Relaxed structures from a DFT study of Pd on In's site in In2O3 (Ia-3)

They can include metastable forms and reference structures, such as a clean host or a free molecule. Learned potentials proposed many of the starting structures, and made any amorphous part.

A periodic cell (In31O48Pd, charge -1), relaxed in r2SCAN:
80
Lattice="0 0 -10.1568 0 10.1568 0 10.1568 0 0" pbc="T T T"
In 2.545 7.968 -10.098
O 3.64 1.332 -9.191
O 6.508 3.728 -9.217
O 1.439 6.336 -9.217
O 8.826 8.829 -9.21
O 9.201 1.387 -8.91
O 6.439 0.979 -8.754
O 0.968 3.625 -8.828
O 6.071 6.496 -8.829
O 4.218 8.743 -8.823
O 3.745 4.095 -8.74
O 8.823 6.068 -8.732
O 1.544 8.923 -8.482
In 5.091 2.53 -7.985
In 0.033 7.602 -7.952
In 7.992 10.143 -7.669
In 2.204 5.059 -7.625
In 7.285 5.069 -7.644
In 2.919 10.141 -7.594
In 0.007 2.503 -7.321
In 5.106 7.613 -7.278
O 1.344 0.967 -6.506
O 8.824 4.095 -6.537
O 3.748 6.045 -6.514
O 6.446 9.193 -6.518
O 4.117 1.428 -6.429
O 6.05 3.654 -6.436
O 0.98 6.474 -6.403
O 9.196 8.725 -6.422
O 8.734 1.339 -6.091
O 1.425 3.728 -6.063
O 6.519 6.413 -6.055
O 3.695 8.801 -6.016
In 0.003 0.002 -5.088
In 5.082 0.002 -5.088
In 2.53 2.194 -5.085
In 7.624 2.882 -5.096
In 0.003 5.08 -5.088
In 5.081 5.08 -5.088
In 2.538 7.278 -5.08
In 7.632 7.966 -5.092
O 6.469 1.359 -4.159
O 3.643 3.747 -4.121
O 8.738 6.433 -4.113
O 1.43 8.822 -4.083
O 0.967 1.435 -3.752
O 9.182 3.685 -3.773
O 3.717 0.968 -3.658
O 6.414 4.116 -3.662
O 4.113 6.506 -3.74
O 6.047 8.732 -3.747
O 8.819 9.194 -3.669
O 1.338 6.065 -3.638
In 5.057 2.547 -2.898
In -0.001 7.657 -2.855
In 7.245 0.018 -2.579
In 7.959 5.1 -2.552
In 2.171 0.017 -2.506
In 2.877 5.092 -2.531
In 10.13 2.559 -2.221
In 5.073 7.631 -2.191
O 8.618 1.238 -1.692
O 5.944 1.418 -1.352
O 1.34 4.092 -1.444
O 6.418 6.065 -1.436
O 3.724 9.181 -1.42
O 4.091 3.664 -1.347
O 9.194 6.535 -1.348
O 0.964 8.768 -1.265
O 1.338 1.33 -0.965
O 8.723 3.825 -0.958
O 3.656 6.432 -0.96
O 6.523 8.828 -0.983
In 7.62 2.193 -0.075
In 5.081 0.002 -0.01
In 2.516 2.854 -0.005
In 0.003 5.081 -0.01
In 5.082 5.08 -0.01
In 7.648 7.306 -0.014
Pd 10.155 10.153 -0.012

A periodic cell (In31O48Pd, charge +1), relaxed in r2SCAN:
80
Lattice="0 0 -10.1568 0 10.1568 0 10.1568 0 0" pbc="T T T"
In 7.626 2.184 -10.139
In 2.529 2.882 -10.133
O 8.839 8.875 -9.287
O 3.668 1.35 -9.206
O 6.517 3.741 -9.186
O 1.426 6.444 -9.19
O 9.285 1.314 -8.879
O 0.952 3.669 -8.809
O 6.047 6.526 -8.83
O 4.057 8.743 -8.812
O 1.281 9.285 -8.842
O 6.443 0.969 -8.733
O 3.733 4.114 -8.728
O 8.808 6.098 -8.746
In 5.087 2.551 -7.958
In 0.019 7.627 -7.975
In 2.881 0.027 -7.629
In 2.2 5.088 -7.608
In 7.275 5.098 -7.621
In 7.971 10.137 -7.629
In 0.025 2.53 -7.278
In 5.058 7.618 -7.279
O 1.349 0.954 -6.49
O 8.826 4.108 -6.529
O 3.733 6.053 -6.497
O 6.415 9.184 -6.521
O 4.113 1.431 -6.425
O 6.052 3.662 -6.425
O 0.972 6.518 -6.419
O 9.186 8.73 -6.447
O 8.742 1.346 -6.101
O 6.494 6.422 -6.056
O 3.629 8.827 -6.051
O 1.43 3.733 -6.045
In 5.077 0 -5.081
In 10.155 -0.001 -5.081
In 2.551 2.201 -5.071
In 7.617 2.88 -5.1
In 5.077 5.078 -5.081
In 10.155 5.079 -5.081
In 2.537 7.275 -5.061
In 7.603 7.955 -5.091
O 6.525 1.329 -4.111
O 3.66 3.734 -4.106
O 8.724 6.422 -4.117
O 1.412 8.809 -4.061
O 0.968 1.426 -3.714
O 9.183 3.638 -3.743
O 6.421 4.103 -3.665
O 4.102 6.495 -3.737
O 6.041 8.726 -3.736
O 8.805 9.203 -3.671
O 3.739 0.972 -3.64
O 1.328 6.048 -3.633
In 5.097 2.538 -2.883
In 10.129 7.626 -2.884
In 7.954 5.068 -2.554
In 2.182 0.019 -2.532
In 2.88 5.059 -2.541
In 7.274 10.13 -2.532
In 10.136 2.53 -2.187
In 5.067 7.605 -2.203
O 1.346 4.059 -1.416
O 6.421 6.042 -1.434
O 9.202 6.488 -1.353
O 3.711 9.187 -1.429
O 8.875 0.871 -1.317
O 6.097 1.414 -1.35
O 4.107 3.63 -1.332
O 0.87 8.839 -1.285
O 8.729 3.712 -0.972
O 3.637 6.416 -0.975
O 6.487 8.807 -0.956
O 1.314 1.282 -0.874
In 5.077 0 -0.003
In 5.077 5.078 -0.003
In 10.156 5.079 -0.003
In 7.625 7.275 -0.029
In 2.528 7.973 -0.023
Pd 0.001 10.154 -0.003

A periodic cell (In31O48Pd, atomic moments summing to 0.9 μB), relaxed in r2SCAN:
80
Lattice="0 0 -10.1568 0 10.1568 0 10.1568 0 0" pbc="T T T"
In 2.521 2.867 -10.152
In 2.537 7.977 -10.146
O 8.834 8.856 -9.26
O 3.659 1.342 -9.202
O 6.514 3.734 -9.203
O 1.439 6.398 -9.204
O 9.249 1.351 -8.89
O 0.96 3.654 -8.82
O 6.063 6.513 -8.833
O 4.137 8.738 -8.821
O 6.444 0.973 -8.745
O 3.739 4.105 -8.74
O 8.821 6.088 -8.741
O 1.386 9.152 -8.705
In 5.09 2.54 -7.974
In 0.04 7.628 -7.976
In 7.988 10.139 -7.652
In 2.203 5.075 -7.62
In 7.284 5.086 -7.637
In 2.892 10.154 -7.622
In 0.018 2.517 -7.301
In 5.085 7.616 -7.282
O 1.35 0.963 -6.496
O 8.827 4.104 -6.535
O 3.743 6.049 -6.509
O 6.432 9.19 -6.523
O 4.116 1.427 -6.431
O 6.051 3.661 -6.435
O 0.981 6.503 -6.419
O 9.194 8.727 -6.441
O 8.738 1.344 -6.095
O 1.427 3.733 -6.056
O 6.51 6.418 -6.057
O 3.661 8.812 -6.042
In 0.004 0.001 -5.088
In 5.082 0.002 -5.089
In 2.542 2.197 -5.081
In 7.62 2.884 -5.104
In 0.003 5.08 -5.088
In 5.081 5.08 -5.088
In 2.542 7.275 -5.071
In 7.62 7.963 -5.094
O 6.502 1.348 -4.133
O 3.653 3.741 -4.118
O 8.735 6.427 -4.119
O 1.426 8.816 -4.079
O 9.182 3.657 -3.757
O 3.731 0.97 -3.652
O 0.969 1.433 -3.734
O 6.42 4.111 -3.667
O 4.112 6.499 -3.74
O 6.047 8.733 -3.745
O 8.813 9.197 -3.679
O 1.336 6.056 -3.641
In 5.077 2.544 -2.893
In 10.145 7.643 -2.875
In 7.271 0.006 -2.554
In 7.959 5.085 -2.556
In 2.175 0.021 -2.522
In 2.879 5.074 -2.539
In 10.122 2.533 -2.2
In 5.074 7.62 -2.201
O 8.777 1.008 -1.47
O 6.027 1.423 -1.354
O 1.341 4.073 -1.435
O 6.424 6.055 -1.436
O 9.202 6.506 -1.355
O 3.719 9.187 -1.43
O 4.099 3.647 -1.343
O 0.914 8.808 -1.285
O 8.723 3.763 -0.971
O 3.648 6.426 -0.973
O 6.504 8.818 -0.974
O 1.328 1.304 -0.915
Pd 0.003 0.001 -0.01
In 5.082 0.002 -0.01
In 7.627 2.183 -0.029
In 0.003 5.08 -0.01
In 5.082 5.08 -0.01
In 7.641 7.293 -0.024

A periodic cell (In31O48Pd, charge -1), relaxed in r2SCAN:
80
Lattice="0 0 -10.1568 0 10.1568 0 10.1568 0 0" pbc="T T T"
In 0.014 0.019 -10.155
In 5.078 0.016 -10.147
In 5.066 5.1 -10.144
In 7.609 7.288 -10.14
In 2.551 7.997 -10.117
O 3.841 1.514 -9.438
O 6.501 3.761 -9.195
O 1.409 6.43 -9.186
O 8.745 8.819 -9.191
O 9.197 1.439 -8.828
O 0.958 3.667 -8.832
O 6.009 6.554 -8.806
O 6.463 0.972 -8.737
O 3.725 4.156 -8.737
O 8.791 6.047 -8.729
O 4.022 8.865 -8.729
O 1.302 9.183 -8.722
In 5.035 2.497 -7.991
In 0.001 7.611 -7.95
In 7.976 -0.001 -7.621
In 2.185 5.078 -7.62
In 7.238 5.078 -7.619
Pd 2.681 10.152 -7.62
In 0.003 2.543 -7.29
In 5.036 7.658 -7.249
O 1.306 0.97 -6.519
O 4.027 1.294 -6.507
O 8.793 4.108 -6.512
O 3.725 6 -6.502
O 6.464 9.184 -6.502
O 6.01 3.602 -6.435
O 0.959 6.488 -6.408
O 9.196 8.717 -6.412
O 8.747 1.335 -6.05
O 1.41 3.724 -6.053
O 6.501 6.395 -6.045
O 3.841 8.642 -5.804
In 2.553 2.158 -5.124
In 7.609 2.868 -5.1
In 5.066 5.056 -5.096
In 10.149 5.066 -5.081
In 2.55 7.244 -5.052
In 7.612 7.95 -5.078
In 0.016 10.136 -5.085
In 5.079 10.139 -5.093
O 6.499 1.331 -4.136
O 3.645 3.708 -4.143
O 8.733 6.414 -4.105
O 1.419 8.803 -4.089
O 0.978 1.421 -3.76
O 3.744 0.971 -3.654
O 9.181 3.646 -3.744
O 6.425 4.103 -3.671
O 4.132 6.442 -3.697
O 6.087 8.721 -3.705
O 8.826 9.185 -3.652
O 1.336 6.037 -3.647
In 5.078 2.537 -2.892
In 0.003 7.622 -2.869
In 7.283 -0.001 -2.541
In 2.892 5.078 -2.541
In 7.951 5.078 -2.542
In 2.205 10.156 -2.542
In 0.004 2.533 -2.214
In 5.078 7.619 -2.191
O 8.827 0.971 -1.432
O 6.087 1.434 -1.378
O 4.131 3.714 -1.386
O 1.337 4.119 -1.436
O 6.425 6.053 -1.413
O 3.744 9.184 -1.429
O 9.182 6.509 -1.339
O 0.976 8.734 -1.323
O 1.42 1.351 -0.994
O 8.733 3.741 -0.979
O 3.645 6.449 -0.941
O 6.497 8.824 -0.945
In 7.612 2.204 -0.004
In 2.549 2.912 -0.031
In 10.149 5.089 -0.002

A periodic cell (In31O48Pd, charge +1), relaxed in r2SCAN:
80
Lattice="0 0 -10.1568 0 10.1568 0 10.1568 0 0" pbc="T T T"
In 0.034 0.027 -10.145
In 7.621 7.291 -10.147
In 2.555 7.976 -10.146
O 6.495 3.745 -9.187
O 1.423 6.447 -9.181
O 8.798 8.825 -9.183
O 3.502 1.308 -9.135
O 9.197 1.423 -8.813
O 0.951 3.685 -8.819
O 6.008 6.537 -8.823
O 6.413 0.985 -8.741
O 3.73 4.09 -8.736
O 8.796 6.063 -8.725
O 4.111 8.895 -8.714
O 1.476 9.217 -8.664
In 5.07 2.538 -7.977
In 0.017 7.614 -7.945
In 7.965 -0.001 -7.618
In 2.191 5.078 -7.617
In 7.261 5.078 -7.618
Pd 2.946 10.155 -7.618
In 0.017 2.541 -7.29
In 5.069 7.618 -7.26
O 1.477 0.938 -6.572
O 4.111 1.26 -6.524
O 8.796 4.093 -6.511
O 3.73 6.065 -6.499
O 6.413 9.17 -6.496
O 6.008 3.617 -6.412
O 0.95 6.47 -6.417
O 9.196 8.732 -6.423
O 8.798 1.329 -6.053
O 1.425 3.708 -6.054
O 3.502 8.845 -6.102
O 6.495 6.41 -6.048
In 2.555 2.179 -5.09
In 7.622 2.863 -5.089
In 5.077 5.082 -5.07
In 10.14 5.056 -5.076
In 2.493 7.245 -5.073
In 7.631 7.947 -5.075
In 0.034 10.127 -5.092
In 5.08 10.114 -5.068
O 6.5 1.326 -4.128
O 3.653 3.725 -4.126
O 8.73 6.412 -4.105
O 1.427 8.801 -4.083
O 0.979 1.415 -3.773
O 3.746 0.955 -3.683
O 9.175 3.641 -3.743
O 6.419 4.105 -3.661
O 4.093 6.512 -3.737
O 6.042 8.714 -3.735
O 8.82 9.184 -3.658
O 1.322 6.031 -3.648
In 5.081 2.543 -2.894
In 10.152 7.616 -2.863
In 2.2 -0.001 -2.54
In 7.285 -0.001 -2.539
In 2.87 5.078 -2.54
In 7.954 5.078 -2.539
In 10.151 2.539 -2.217
In 5.081 7.612 -2.184
O 8.819 0.971 -1.42
O 1.322 4.123 -1.43
O 6.419 6.051 -1.419
O 3.746 9.2 -1.398
O 6.043 1.44 -1.345
O 4.093 3.644 -1.342
O 9.175 6.515 -1.336
O 0.979 8.74 -1.306
O 1.427 1.353 -0.997
O 8.731 3.744 -0.974
O 3.653 6.43 -0.954
O 6.499 8.829 -0.95
In 5.079 0.042 -0.012
In 7.631 2.209 -0.004
In 2.495 2.909 -0.006
In 5.078 5.074 -0.009
In 10.14 5.099 -0.003

A periodic cell (In31O48Pd, charge +3), relaxed in r2SCAN:
80
Lattice="0 0 -10.1568 0 10.1568 0 10.1568 0 0" pbc="T T T"
In 7.63 7.287 -10.15
O 6.51 3.75 -9.187
O 8.844 8.813 -9.158
O 3.562 1.3 -9.142
O 1.423 6.621 -9.115
O 9.15 1.44 -8.862
O 0.963 3.753 -8.84
O 6.014 6.541 -8.829
O 4.082 8.826 -8.764
O 6.403 0.981 -8.736
O 3.733 4.093 -8.747
O 8.79 6.028 -8.736
O 1.178 9.64 -8.131
In 5.094 2.563 -7.987
In 10.049 7.518 -7.845
Pd 3.132 -0.001 -7.618
In 7.952 0 -7.618
In 2.221 5.079 -7.618
In 7.242 5.078 -7.618
In 10.049 2.638 -7.391
In 5.094 7.593 -7.25
O 1.183 0.517 -7.103
O 4.081 1.331 -6.474
O 8.789 4.127 -6.5
O 3.734 6.064 -6.489
O 6.402 9.175 -6.501
O 6.013 3.615 -6.406
O 0.963 6.403 -6.396
O 9.149 8.716 -6.374
O 8.845 1.343 -6.078
O 1.423 3.535 -6.122
O 3.561 8.857 -6.095
O 6.51 6.406 -6.05
In 7.63 2.868 -5.086
In 0.006 5.022 -5.052
In 5.108 5.099 -5.06
In 2.513 7.251 -5.065
In 2.617 2.248 -4.992
In 7.612 7.916 -5.039
In 5.11 10.116 -5.047
In 10.085 10.1 -5.008
O 6.521 1.328 -4.136
O 3.692 3.767 -4.103
O 8.756 6.395 -4.098
O 1.42 8.808 -4.074
O 1.008 1.398 -3.85
O 9.201 3.62 -3.754
O 3.769 0.973 -3.668
O 6.446 4.11 -3.663
O 4.11 6.529 -3.742
O 6.055 8.718 -3.73
O 1.347 6.022 -3.65
O 8.812 9.145 -3.595
In 5.129 2.565 -2.881
In 0.016 7.593 -2.854
In 2.225 0 -2.54
In 7.272 -0.001 -2.54
In 2.899 5.078 -2.54
In 7.976 5.078 -2.54
In 0.016 2.563 -2.226
In 5.129 7.592 -2.199
O 8.811 1.011 -1.484
O 6.055 1.438 -1.35
O 1.346 4.134 -1.43
O 6.446 6.046 -1.417
O 3.77 9.183 -1.413
O 4.109 3.628 -1.337
O 9.201 6.537 -1.326
O 1.008 8.758 -1.23
O 1.421 1.348 -1.005
O 8.756 3.761 -0.982
O 3.692 6.389 -0.977
O 6.521 8.828 -0.942
In 10.084 0.056 -0.072
In 2.617 7.908 -0.087
In 5.11 0.04 -0.033
In 7.613 2.241 -0.04
In 2.513 2.906 -0.015
In 0.006 5.134 -0.028
In 5.108 5.056 -0.019

A periodic cell (In31O48Pd, charge -3), relaxed in r2SCAN:
80
Lattice="0 0 -10.1568 0 10.1568 0 10.1568 0 0" pbc="T T T"
In 5.057 5.092 -10.15
In 5.079 0.01 -10.147
In 7.602 7.282 -10.147
In 2.55 7.992 -10.119
O 3.854 1.523 -9.471
O 6.489 3.754 -9.198
O 1.405 6.428 -9.189
O 8.749 8.812 -9.196
O 9.189 1.434 -8.833
O 0.952 3.66 -8.839
O 5.998 6.556 -8.812
O 6.46 0.963 -8.733
O 3.716 4.149 -8.735
O 8.787 6.041 -8.732
O 4.008 8.88 -8.722
O 1.304 9.183 -8.71
In 5.025 2.489 -8.003
In 10.149 7.605 -7.949
Pd 2.682 -0.001 -7.628
In 2.176 5.075 -7.624
In 7.231 5.072 -7.625
In 7.978 10.152 -7.624
In 10.149 2.542 -7.297
In 5.024 7.659 -7.249
O 1.303 0.965 -6.537
O 4.006 1.273 -6.531
O 8.787 4.104 -6.519
O 3.716 6.002 -6.51
O 6.458 9.184 -6.511
O 5.996 3.59 -6.438
O 0.953 6.487 -6.409
O 9.189 8.712 -6.413
O 8.744 1.332 -6.051
O 1.406 3.723 -6.056
O 6.489 6.392 -6.053
O 3.835 8.638 -5.797
In 2.546 2.156 -5.128
In 7.601 2.863 -5.102
In 5.057 5.053 -5.099
In 10.14 5.063 -5.082
In 2.54 7.245 -5.056
In 7.606 7.944 -5.084
In 0.013 10.133 -5.09
In 5.074 10.135 -5.103
O 6.491 1.325 -4.142
O 3.634 3.705 -4.144
O 8.723 6.409 -4.109
O 1.416 8.804 -4.091
O 0.977 1.419 -3.765
O 9.171 3.64 -3.752
O 3.745 0.968 -3.666
O 6.412 4.097 -3.675
O 4.12 6.438 -3.705
O 6.083 8.718 -3.714
O 8.825 9.182 -3.656
O 1.324 6.035 -3.648
In 5.071 2.532 -2.887
In 10.153 7.618 -2.87
In 2.878 5.074 -2.546
In 7.939 5.073 -2.546
In 2.21 10.152 -2.546
In 7.28 10.152 -2.547
In 10.152 2.529 -2.22
In 5.073 7.612 -2.204
O 8.825 0.964 -1.434
O 6.087 1.425 -1.382
O 4.119 3.709 -1.389
O 1.324 4.115 -1.439
O 6.412 6.046 -1.419
O 3.746 9.177 -1.431
O 9.171 6.509 -1.339
O 0.977 8.729 -1.322
O 1.418 1.345 -1
O 8.722 3.738 -0.985
O 6.495 8.821 -0.951
O 3.636 6.441 -0.947
In 0.015 0.016 0
In 7.606 2.202 -0.009
In 2.538 2.904 -0.033
In 10.139 5.084 -0.009

A periodic cell (In31O48Pd, atomic moments summing to 0.9 μB), relaxed in r2SCAN:
80
Lattice="0 0 -10.1568 0 10.1568 0 10.1568 0 0" pbc="T T T"
In 0.023 0.022 -10.15
In 5.069 0.038 -10.154
In 5.074 5.089 -10.153
In 7.615 7.289 -10.143
In 2.555 7.986 -10.132
O 3.662 1.401 -9.273
O 6.495 3.749 -9.189
O 1.417 6.44 -9.183
O 8.775 8.82 -9.188
O 9.198 1.429 -8.818
O 0.96 3.672 -8.825
O 6.01 6.548 -8.811
O 6.44 0.977 -8.737
O 3.73 4.129 -8.737
O 8.796 6.052 -8.727
O 4.059 8.873 -8.723
O 1.39 9.206 -8.688
In 5.047 2.516 -7.987
In 0.009 7.612 -7.946
In 2.19 5.078 -7.618
In 7.249 5.078 -7.618
Pd 2.823 10.152 -7.617
In 7.971 10.155 -7.619
In 0.011 2.542 -7.289
In 5.047 7.64 -7.248
O 1.393 0.946 -6.55
O 4.063 1.287 -6.509
O 8.797 4.102 -6.51
O 3.731 6.027 -6.498
O 6.439 9.178 -6.498
O 6.012 3.609 -6.425
O 0.96 6.482 -6.411
O 9.197 8.726 -6.418
O 1.419 3.714 -6.052
O 8.777 1.334 -6.05
O 6.495 6.407 -6.046
O 3.661 8.756 -5.965
In 2.558 2.168 -5.105
In 7.617 2.865 -5.092
In 5.074 5.066 -5.083
In 10.148 5.062 -5.077
In 2.531 7.247 -5.058
In 7.622 7.95 -5.077
In 0.025 10.132 -5.087
In 5.069 10.119 -5.083
O 6.496 1.327 -4.133
O 3.65 3.717 -4.131
O 8.733 6.414 -4.105
O 1.42 8.803 -4.084
O 0.978 1.419 -3.767
O 3.746 0.964 -3.665
O 9.179 3.644 -3.742
O 6.424 4.103 -3.665
O 4.117 6.478 -3.717
O 6.059 8.718 -3.723
O 8.819 9.185 -3.653
O 1.332 6.034 -3.647
In 5.081 2.539 -2.893
In 10.156 7.618 -2.867
In 2.203 -0.001 -2.54
In 7.277 -0.001 -2.539
In 2.884 5.077 -2.54
In 7.954 5.078 -2.539
In 10.156 2.537 -2.213
In 5.08 7.617 -2.186
O 8.819 0.97 -1.426
O 6.06 1.437 -1.356
O 4.117 3.679 -1.362
O 1.332 4.12 -1.433
O 6.423 6.053 -1.415
O 3.744 9.191 -1.413
O 9.178 6.512 -1.336
O 0.977 8.736 -1.314
O 1.42 1.351 -0.995
O 8.733 3.741 -0.975
O 3.65 6.438 -0.948
O 6.495 8.829 -0.945
In 7.622 2.206 -0.002
In 2.53 2.908 -0.021
In 10.147 5.092 -0.003

A periodic cell (In31O48Pd, charge +2, atomic moments summing to 0.9 μB), relaxed in r2SCAN:
80
Lattice="0 0 -10.1568 0 10.1568 0 10.1568 0 0" pbc="T T T"
O 6.489 3.738 -9.187
O 1.415 6.457 -9.178
O 8.799 8.819 -9.185
O 3.478 1.267 -9.098
O 9.187 1.418 -8.82
O 0.948 3.684 -8.825
O 6.005 6.529 -8.836
O 6.398 0.98 -8.741
O 3.724 4.063 -8.736
O 8.789 6.054 -8.73
O 4.091 8.887 -8.718
O 1.474 9.226 -8.659
In 5.082 2.541 -7.963
In 10.147 7.596 -7.94
In 2.188 5.074 -7.621
In 7.255 5.074 -7.621
Pd 2.916 10.152 -7.623
In 7.96 10.153 -7.621
In 10.148 2.552 -7.301
In 5.082 7.61 -7.28
O 1.474 0.922 -6.584
O 4.091 1.26 -6.53
O 8.789 4.095 -6.513
O 3.726 6.087 -6.506
O 6.396 9.17 -6.504
O 6.002 3.619 -6.405
O 0.95 6.464 -6.419
O 9.186 8.732 -6.422
O 8.798 1.33 -6.058
O 1.417 3.693 -6.065
O 6.49 6.41 -6.056
O 3.476 8.882 -6.146
In 2.552 2.185 -5.083
In 7.621 2.867 -5.086
In 5.078 5.086 -5.067
In 10.134 5.051 -5.079
In 2.487 7.237 -5.077
In 7.622 7.939 -5.074
In 0.011 10.126 -5.081
In 5.095 10.132 -5.069
O 6.506 1.328 -4.127
O 3.652 3.73 -4.126
O 8.73 6.409 -4.109
O 1.438 8.799 -4.097
O 0.98 1.403 -3.771
O 3.748 0.955 -3.693
O 9.178 3.638 -3.747
O 6.416 4.104 -3.661
O 1.322 6.029 -3.654
O 4.084 6.522 -3.749
O 6.037 8.716 -3.744
O 8.821 9.175 -3.655
In 5.085 2.543 -2.895
In 10.147 7.608 -2.865
In 2.872 5.075 -2.544
In 7.952 5.074 -2.544
In 2.213 10.154 -2.543
In 7.284 10.153 -2.544
In 10.147 2.541 -2.221
In 5.085 7.606 -2.193
O 8.82 0.975 -1.432
O 1.322 4.12 -1.432
O 6.417 6.046 -1.425
O 3.748 9.194 -1.396
O 6.038 1.432 -1.343
O 4.084 3.628 -1.338
O 9.179 6.511 -1.34
O 0.98 8.747 -1.315
O 1.439 1.35 -0.987
O 8.731 3.741 -0.978
O 3.654 6.418 -0.961
O 6.506 8.821 -0.959
In 0.01 0.024 -0.007
In 5.095 0.018 -0.019
In 7.623 2.211 -0.013
In 2.487 2.913 -0.009
In 5.079 5.063 -0.018
In 10.133 5.097 -0.007
In 7.621 7.282 0
In 2.554 7.963 -0.005

A periodic cell (In63O96Pd, charge +1), relaxed in r2SCAN:
160
Lattice="-10.1568 -10.1568 0 -10.1568 0 -10.1568 0 -10.1568 -10.1568" pbc="T T T"
O -11.473 -11.44 -19.436
O -14.254 -13.792 -18.983
O -16.583 -16.206 -18.887
In -13.038 -15.22 -17.776
In -12.339 -10.178 -17.784
In -15.242 -12.698 -17.432
In -10.134 -7.63 -17.438
O -16.581 -14.262 -16.658
O -13.889 -11.129 -16.672
O -8.814 -9.201 -16.666
O -16.206 -18.887 -16.583
O -14.262 -16.657 -16.58
O -11.13 -11.588 -16.611
O -11.576 -8.813 -16.258
O -18.887 -16.583 -16.206
O -13.819 -13.895 -16.207
In -12.697 -17.433 -15.242
In -15.241 -15.241 -15.24
In -17.777 -13.038 -15.22
In -12.703 -12.361 -15.241
In -10.159 -10.161 -15.243
In -7.613 -7.962 -15.23
O -13.792 -18.983 -14.253
O -16.658 -16.581 -14.261
O -11.583 -13.897 -14.27
O -8.738 -11.499 -14.269
O -13.803 -8.817 -14.276
O -11.129 -16.673 -13.889
O -16.207 -13.819 -13.894
O -14.271 -11.583 -13.897
O -9.191 -8.735 -13.902
O -11.126 -6.507 -13.902
O -13.894 -16.207 -13.818
O -18.983 -14.253 -13.792
O -8.818 -14.276 -13.802
O -11.503 -11.128 -13.831
O -6.411 -9.187 -13.806
In -15.22 -17.777 -13.037
In -10.159 -12.699 -13.04
In -17.433 -15.242 -12.697
In -12.36 -15.242 -12.703
In -13.041 -10.159 -12.699
In -7.96 -10.159 -12.696
In -2.875 -10.18 -12.684
In -12.351 -5.083 -12.7
In -15.241 -12.703 -12.361
In -5.083 -12.701 -12.352
In -10.154 -7.617 -12.353
In -10.178 -17.785 -12.339
O -8.813 -16.259 -11.576
O -13.897 -14.271 -11.583
O -16.611 -11.131 -11.588
O -6.411 -11.123 -11.578
O -11.499 -9.188 -11.585
O -8.814 -6.044 -11.575
O -11.44 -19.436 -11.472
O -11.128 -13.831 -11.503
O -9.188 -11.585 -11.499
O -14.27 -8.738 -11.498
O -4.055 -8.737 -11.5
O -6.037 -6.511 -11.495
O -11.113 -3.647 -11.499
O -19.436 -11.472 -11.44
O -11.588 -16.612 -11.13
O -16.672 -13.89 -11.128
O -6.507 -13.902 -11.126
O -13.831 -11.504 -11.128
O -3.647 -11.499 -11.113
O -8.729 -8.814 -11.125
O -11.578 -6.412 -11.123
In -10.161 -15.243 -10.158
In -12.699 -13.041 -10.159
In -7.616 -12.354 -10.154
In -17.785 -12.339 -10.178
In -15.243 -10.159 -10.161
In -10.157 -10.157 -10.156
In -5.07 -10.155 -10.152
In -12.697 -7.96 -10.159
In -7.614 -7.273 -10.154
In -10.152 -5.07 -10.154
In -5.078 -5.078 -10.156
In -12.684 -2.875 -10.179
In -7.629 -17.439 -10.133
In -2.529 -7.974 -10.135
O -8.735 -13.902 -9.19
O -11.585 -11.499 -9.188
O -16.667 -8.814 -9.2
O -6.482 -8.81 -9.185
O -13.806 -6.411 -9.187
O -3.641 -6.424 -9.184
O -8.726 -3.702 -9.183
O -0.877 -8.842 -8.873
O -9.201 -16.667 -8.814
O -14.277 -13.803 -8.817
O -16.258 -11.576 -8.813
O -6.043 -11.576 -8.814
O -11.126 -8.729 -8.814
O -9.185 -6.482 -8.81
O -8.873 -0.878 -8.841
O -11.499 -14.269 -8.737
O -8.814 -11.126 -8.728
O -13.902 -9.191 -8.735
O -3.702 -9.183 -8.725
O -6.416 -6.043 -8.73
O -11.501 -4.055 -8.737
In -10.159 -12.697 -7.96
In -15.23 -7.613 -7.961
In -5.072 -7.61 -7.952
In -10.136 -2.529 -7.974
In -7.962 -15.23 -7.612
In -12.354 -10.154 -7.616
In -7.272 -10.155 -7.614
In -17.438 -10.134 -7.629
In -7.953 -5.072 -7.61
In -2.881 -5.071 -7.616
In -10.154 -7.614 -7.273
In -5.093 -2.537 -7.275
O -13.902 -11.126 -6.507
O -8.81 -9.186 -6.482
O -1.33 -6.06 -6.521
O -11.496 -6.037 -6.511
O -6.419 -4.106 -6.495
O -9.188 -13.806 -6.411
O -11.122 -11.578 -6.411
O -6.043 -8.73 -6.416
O -4.106 -6.494 -6.418
O -9.185 -3.641 -6.423
O -3.656 -3.733 -6.051
O -6.521 -1.331 -6.06
O -6.511 -11.496 -6.037
O -11.575 -8.815 -6.044
O -8.73 -6.416 -6.043
In -12.7 -12.352 -5.083
In -10.155 -10.152 -5.07
In -5.078 -10.157 -5.078
In -7.61 -7.953 -5.072
In -2.537 -7.276 -5.093
In -10.157 -5.078 -5.078
In -5.073 -5.073 -5.073
In 0 -5.078 -5.078
In -7.616 -2.881 -5.071
In -5.078 0 -5.078
O -8.737 -11.5 -4.054
O -6.495 -6.419 -4.106
O -1.427 -3.73 -4.107
O -9.183 -8.725 -3.702
O -3.733 -6.052 -3.655
O -6.052 -3.656 -3.733
O -4.107 -1.427 -3.73
O -11.499 -11.112 -3.647
O -6.424 -9.184 -3.64
In -10.18 -12.684 -2.874
In -5.071 -7.616 -2.881
In -7.974 -10.135 -2.528
In -7.276 -5.093 -2.537
O -3.73 -4.108 -1.426
O -6.059 -6.521 -1.33
O -8.841 -8.873 -0.877
In -5.078 -5.078 0.001
Pd 0 0 0
